Relaxed structures: Sc3CAs

One point defect at a time was put into Sc3CAs: C vacancy; As vacancy; As interstitial. The perfect cell has 30 atoms. Its lattice was held, and the atoms relaxed.

A neutral C vacancy in Sc3CAs (Cmcm), 30-atom cell, relaxed in r2SCAN:
{"group": "C2/m", "cell": {"a": 11.224, "b": 10.697, "c": 8.657, "beta": 90.0}, "sites": [["As", "4i", 0.2427, 0, 0.7588], ["As", "8j", 0.2456, 0.1637, 0.2519], ["C", "2c", 0, 0, 0.5], ["C", "4g", 0, 0.3378, 0], ["C", "4h", 0, 0.3327, 0.5], ["Sc", "4i", 0.0549, 0, 0.2528], ["Sc", "4i", 0.1266, 0.5, 0.5519], ["Sc", "4i", 0.1288, 0.5, 0.9473], ["Sc", "8j", 0.062, 0.3343, 0.2506], ["Sc", "8j", 0.1262, 0.168, 0.5566], ["Sc", "8j", 0.1287, 0.1822, 0.9462]]}

A neutral C vacancy in Sc3CAs (Cmcm), 30-atom cell, relaxed in PBEsol:
{"group": "C2/m", "cell": {"a": 11.041, "b": 10.577, "c": 8.614, "beta": 90.0}, "sites": [["As", "4i", 0.2422, 0, 0.7577], ["As", "8j", 0.2464, 0.1636, 0.2512], ["C", "2c", 0, 0, 0.5], ["C", "4g", 0, 0.3373, 0], ["C", "4h", 0, 0.3337, 0.5], ["Sc", "4i", 0.0544, 0, 0.2527], ["Sc", "4i", 0.1288, 0.5, 0.5496], ["Sc", "4i", 0.1308, 0.5, 0.9492], ["Sc", "8j", 0.0615, 0.3346, 0.2506], ["Sc", "8j", 0.1277, 0.1679, 0.554], ["Sc", "8j", 0.1303, 0.181, 0.9482]]}

A neutral C vacancy in Sc3CAs (Cmcm), 30-atom cell, relaxed in r2SCAN+SOC:
{"group": "C2/m", "cell": {"a": 11.224, "b": 10.698, "c": 8.657, "beta": 90.0}, "sites": [["As", "4i", 0.2427, 0, 0.7588], ["As", "8j", 0.2456, 0.1637, 0.2519], ["C", "2c", 0, 0, 0.5], ["C", "4g", 0, 0.3379, 0], ["C", "4h", 0, 0.3327, 0.5], ["Sc", "4i", 0.0549, 0, 0.2528], ["Sc", "4i", 0.1266, 0.5, 0.5519], ["Sc", "4i", 0.1288, 0.5, 0.9472], ["Sc", "8j", 0.062, 0.3344, 0.2506], ["Sc", "8j", 0.1262, 0.168, 0.5566], ["Sc", "8j", 0.1287, 0.1822, 0.9462]]}

A neutral As vacancy in Sc3CAs (Cmcm), 30-atom cell, relaxed in r2SCAN:
{"group": "Amm2", "cell": {"a": 8.657, "b": 10.697, "c": 11.224}, "sites": [["As", "2a", 0, 0, 0.0874], ["As", "4d", 0, 0.167, 0.5803], ["As", "4e", 0.5, 0.1767, 0.0831], ["C", "4c", 0.2573, 0, 0.3359], ["C", "8f", 0.2494, 0.167, 0.8337], ["Sc", "2a", 0, 0, 0.3907], ["Sc", "2b", 0.5, 0, 0.264], ["Sc", "4c", 0.19, 0, 0.71], ["Sc", "4c", 0.3055, 0, 0.9604], ["Sc", "4d", 0, 0.165, 0.8949], ["Sc", "4e", 0.5, 0.1606, 0.7768], ["Sc", "8f", 0.1977, 0.1698, 0.2063], ["Sc", "8f", 0.3002, 0.1661, 0.4578]]}

A neutral As vacancy in Sc3CAs (Cmcm), 30-atom cell, relaxed in PBEsol:
{"group": "Amm2", "cell": {"a": 8.614, "b": 10.577, "c": 11.041}, "sites": [["As", "2a", 0, 0, 0.0885], ["As", "4d", 0, 0.1666, 0.5805], ["As", "4e", 0.5, 0.176, 0.0825], ["C", "4c", 0.2567, 0, 0.3353], ["C", "8f", 0.2498, 0.1669, 0.8338], ["Sc", "2a", 0, 0, 0.3895], ["Sc", "2b", 0.5, 0, 0.264], ["Sc", "4c", 0.1918, 0, 0.7084], ["Sc", "4c", 0.3032, 0, 0.9626], ["Sc", "4d", 0, 0.1651, 0.8951], ["Sc", "4e", 0.5, 0.1604, 0.7764], ["Sc", "8f", 0.1997, 0.1695, 0.2046], ["Sc", "8f", 0.2991, 0.1659, 0.4597]]}

A neutral As vacancy in Sc3CAs (Cmcm), 30-atom cell, relaxed in r2SCAN+SOC:
{"group": "Amm2", "cell": {"a": 8.657, "b": 10.698, "c": 11.224}, "sites": [["As", "2a", 0, 0, 0.0874], ["As", "4d", 0, 0.167, 0.5803], ["As", "4e", 0.5, 0.1767, 0.0831], ["C", "4c", 0.2573, 0, 0.3359], ["C", "8f", 0.2494, 0.167, 0.8337], ["Sc", "2a", 0, 0, 0.3907], ["Sc", "2b", 0.5, 0, 0.264], ["Sc", "4c", 0.1899, 0, 0.71], ["Sc", "4c", 0.3055, 0, 0.9603], ["Sc", "4d", 0, 0.165, 0.8949], ["Sc", "4e", 0.5, 0.1606, 0.7768], ["Sc", "8f", 0.1977, 0.1698, 0.2063], ["Sc", "8f", 0.3003, 0.166, 0.4578]]}

A neutral As interstitial in Sc3CAs (Cmcm), 30-atom cell, relaxed in r2SCAN:
31
Lattice="5.3486 -5.6121 0 -5.3486 -5.6121 0 0 0 -8.657" pbc="T T T"
C -1.783 -5.808 -8.628
Sc 3.566 -7.03 -8.267
Sc -3.595 -7.096 -8.22
Sc 0.029 -7.096 -8.22
Sc -1.783 -4.859 -6.742
Sc 0.021 -10.532 -6.573
As -1.783 -8.534 -6.571
As 1.832 -8.496 -6.63
Sc 1.761 -4.92 -6.573
As -0.049 -2.884 -6.63
Sc 0.347 -7.222 -4.857
Sc 3.566 -7.011 -4.87
Sc 1.436 -1.61 -4.857
As -1.783 -5.962 -4.548
C 1.815 -5.603 -4.411
C 5.317 -5.603 -4.411
Sc 3.566 -4.17 -3.943
Sc -3.527 -4.195 -3.842
Sc -0.038 -4.195 -3.842
C -1.783 -4.349 -2.294
As 0.055 -8.513 -2.186
Sc 1.721 -6.213 -2.213
As 1.728 -2.9 -2.186
As -1.783 -2.46 -2.25
Sc 0.062 -0.6 -2.213
Sc -1.783 -6.488 -2.064
Sc -3.42 -4.256 -0.606
Sc -0.145 -4.256 -0.606
Sc 3.566 -4.235 -0.506
C -5.325 -5.634 -0.047
C 1.759 -5.634 -0.047

A neutral As interstitial in Sc3CAs (Cmcm), 30-atom cell, relaxed in PBEsol:
31
Lattice="5.2886 -5.5207 0 -5.2886 -5.5207 0 0 0 -8.6144" pbc="T T T"
C -1.763 -5.714 -8.596
Sc -3.578 -7 -8.189
Sc 0.052 -7 -8.189
Sc 3.526 -6.919 -8.24
Sc -1.763 -4.853 -6.688
As 1.833 -8.372 -6.604
As -0.07 -2.851 -6.604
Sc 0.012 -10.344 -6.539
As -1.763 -8.311 -6.51
Sc 1.751 -4.824 -6.539
Sc 0.355 -7.121 -4.835
Sc 3.526 -6.9 -4.85
Sc 1.408 -1.6 -4.835
As -1.763 -5.883 -4.466
C 1.8 -5.497 -4.391
C 5.252 -5.497 -4.391
Sc 3.526 -4.067 -3.935
Sc -3.494 -4.112 -3.847
Sc -0.031 -4.112 -3.847
C -1.763 -4.316 -2.3
As 0.069 -8.388 -2.177
Sc 1.692 -6.093 -2.208
As 1.694 -2.867 -2.177
As -1.763 -2.425 -2.248
Sc 0.071 -0.572 -2.208
Sc -1.763 -6.435 -2.028
Sc -3.379 -4.178 -0.591
Sc -0.147 -4.178 -0.591
Sc 3.526 -4.138 -0.494
C -5.264 -5.527 -0.049
C 1.738 -5.527 -0.049

A neutral As interstitial in Sc3CAs (Cmcm), 30-atom cell, relaxed in r2SCAN+SOC:
31
Lattice="5.3491 -5.612 0 -5.3491 -5.612 0 0 0 -8.6567" pbc="T T T"
C -1.783 -5.808 -8.628
Sc 3.566 -7.03 -8.267
Sc -3.595 -7.096 -8.22
Sc 0.029 -7.096 -8.22
Sc -1.783 -4.858 -6.742
Sc 0.022 -10.532 -6.572
As -1.783 -8.535 -6.572
As 1.832 -8.496 -6.629
Sc 1.761 -4.92 -6.572
As -0.049 -2.884 -6.629
Sc 0.347 -7.222 -4.856
Sc 3.566 -7.011 -4.87
Sc 1.436 -1.61 -4.856
As -1.783 -5.961 -4.548
C 1.815 -5.604 -4.411
C 5.317 -5.604 -4.411
Sc 3.566 -4.17 -3.943
Sc -3.528 -4.194 -3.842
Sc -0.038 -4.194 -3.842
C -1.783 -4.349 -2.295
As 0.055 -8.512 -2.186
Sc 1.721 -6.212 -2.213
As 1.728 -2.9 -2.186
As -1.783 -2.459 -2.249
Sc 0.062 -0.6 -2.213
Sc -1.783 -6.487 -2.064
Sc -3.421 -4.256 -0.606
Sc -0.146 -4.256 -0.606
Sc 3.566 -4.235 -0.506
C -5.326 -5.634 -0.047
C 1.76 -5.634 -0.047
